Relaxed structures: TiVS2

The V and Ti atoms of TiVS2 were arranged in different patterns on the sites that they share. All patterns used one cell of 12 atoms with 6 of these sites, and the atoms and the lattice relaxed.

TiVS2 (P312), relaxed in PBEsol (VASP):
{"group": "P312", "cell": {"a": 5.494, "c": 6.209}, "sites": [["S", "6l", 0.3364, 0.0066, 0.7476], ["Ti", "1a", 0, 0, 0], ["Ti", "1c", "1/3", "2/3", 0], ["Ti", "1d", "1/3", "2/3", 0.5], ["V", "1b", 0, 0, 0.5], ["V", "1e", "2/3", "1/3", 0], ["V", "1f", "2/3", "1/3", 0.5]]}

TiVS2 (P-3m1), relaxed in r2SCAN (VASP):
{"group": "P-3m1", "cell": {"a": 3.233, "c": 6.217}, "sites": [["S", "2d", "1/3", "2/3", 0.257], ["Ti", "1a", 0, 0, 0], ["V", "1b", 0, 0, 0.5]]}

TiVS2 (P-3m1), relaxed in PBEsol (VASP):
{"group": "P-3m1", "cell": {"a": 3.172, "c": 6.212}, "sites": [["S", "2d", "1/3", "2/3", 0.7572], ["Ti", "1b", 0, 0, 0.5], ["V", "1a", 0, 0, 0]]}
